Crystal record: HfTiSe4 (C2/m)

The starting structure is that of HfSe2 (P-3m1), with 1/2 of the Hf replaced by Ti in one ordered arrangement.

How was it computed?
The geometry is from PBE+D3(BJ) (VASP, 450 eV cutoff) under symmetry constraints.

Computing times, on virtual CPUs of a shared server
Method | k-points | One run
PBE+D3(BJ) (VASP) | 10×7×10 | 3.8 min on 2 CPUs
One run is the wall time to compute the 6-atom cell from scratch, at fixed geometry with those k-points, plus any analysis of its bands, orbitals and charges, which differs between methods.

The density of states is a broadened average over interpolated bands, and can be 20% or more from the value at the Fermi level itself.

What does the calculation predict?
Method | Formation energy (eV/atom) | Volume per atom (Å³) | Density of states at E_F (states/eV per atom)
PBE+D3(BJ) | −1.210 | 22.39 | 0.21

It has no band gap in PBE+D3(BJ), and the states at the Fermi level are mainly Ti d and Se p.

Where are the atoms?
Monoclinic, C2/m (No. 12), with a = 13.459 Å, b = 3.604 Å, c = 6.243 Å, β = 117.5°
Ti 2d (0, 1/2, 1/2)
Se 4i (0.1300, 0, 0.787), 4i (0.6329, 0, 0.308)
Hf 2a (0, 0, 0)